Orthorhombic SrNi5P2 from first principles

The starting structure is a calculated one from the Alexandria database (agm003476126).

How was it computed?
r2SCAN: meta-GGA DFT (VASP), gave the structure
PET-OMat-S: machine-learned potential, relaxed for itself

Computing times, on virtual CPUs of a shared Intel Xeon server
Method | k-points | One run
r2SCAN (VASP) | 11×11×11 | not given
r2SCAN (GPAW) | 11×11×11 | 50 min on 8 CPUs
PET-OMat-S | n/a | under 1 s on 1 CPU
One run is the wall time to compute the 8-atom cell from scratch, at fixed geometry with those k-points, plus any analysis of its bands, orbitals and charges, which differs between methods.

The properties listed below are for a state with no moment on Ni. The formation energy's elemental references include orthorhombic P. The density of states is a broadened average over interpolated bands, and can be 20% or more from the value at the Fermi level itself. The k-mesh alone can make changes of about 3% in the density of states, so its trend here is hardly resolved.

Where are the atoms?
{"space_group": "Immm (No. 71)", "abc_angstrom": [3.68, 6.444, 9.169], "angles": [90, 90, 90], "sites": [["P", "4j", 0, 0.5, 0.236], ["Ni", "2d", 0, 0.5, 0], ["Ni", "8l", 0, 0.1862, 0.336], ["Sr", "2a", 0, 0, 0]]}

What is known of its stability?
At 0 K, PET-OMat-S finds no imaginary vibration in a supercell of 64 atoms.

What does the calculation predict?
Formation energy (eV/atom): r2SCAN gives −0.581, PET-OMat-S gives −0.567
Volume per atom (Å³): r2SCAN gives 13.59, PET-OMat-S gives 13.87
Bulk modulus (GPa): PET-OMat-S gives 111
Density of states at E_F (states/eV per atom): r2SCAN gives 0.68

It has no band gap in r2SCAN, and the states at the Fermi level are mainly Ni d.